Ca2BN2Cl (R-3m)

The starting structure is a calculated one from the Open Quantum Materials Database.

How was it computed?
VASP relaxed the cell in r2SCAN, with PBE PAW potentials (B, N, Cl, Ca_sv), a 520 eV cutoff, Gaussian smearing of 0.02 eV. That geometry also served for the hybrid HSE06 (Quantum ESPRESSO).

Computing times, on virtual CPUs of a shared Intel Xeon server
Method | k-points | One run
r2SCAN (VASP) | 7×7×7 | not given
MS-B86bl (VASP) | 7×7×7 | not given
GLLB-SC (GPAW) | 7×7×7 | not given
PBE0 (Quantum ESPRESSO) | 4×4×4 | 11 min on 16 CPUs
HSE06 (Quantum ESPRESSO) | 4×4×4 | 12 min on 16 CPUs
One run is the wall time to compute the 6-atom cell from scratch, at fixed geometry with those k-points, plus any analysis of its bands, orbitals and charges, which differs between methods.

For the thermal conductivity, force constants were fitted to randomly displaced supercells, with k-meshes of their own, for the phonons' Boltzmann equation with three-phonon, four-phonon and isotope scattering. The crystal is perfect, ordered and at its 0 K volume, and conduction and scattering by electrons are left out. With r2SCAN or PBEsol, half of about 90 measured crystals came within a fifth and nine in ten within a factor of 2, not counting the softest and most anharmonic, for which no value is given. Where no program gave Born charges under r2SCAN, PBEsol's were used, which in eleven tests changed a value by up to 4%. A learned potential lacks long-range dipole forces, and is typically 10 to 25% from DFT.

Where are the atoms?
The crystal is trigonal (R-3m). Its primitive cell in extended XYZ format, in Å:
6
Lattice="1.9122 3.312 0 -1.9122 3.312 0 0 -2.208 8.3528" pbc="T T T"
B 0 0 0
N 0 0 1.339
N 0 4.416 7.014
Cl 0 2.208 4.176
Ca 0 0 6.202
Ca 0 4.416 2.151

What does the calculation predict?
Method | Band gap (eV) | Formation energy (eV/atom) | Volume per atom (Å³) | Mean lattice thermal conductivity at 300 K (W/(m K))
r2SCAN | 3.50 | −1.772 | 17.63 | 8.85
HSE06 | 4.12 | n/a | n/a | n/a

In r2SCAN the gap is indirect; the valence edge is mainly N p. GLLB-SC in the program GPAW disagrees on the band gap, giving 5.83 eV.

What is known of its stability?
At 0 K, r2SCAN finds no imaginary vibration at the zone centre.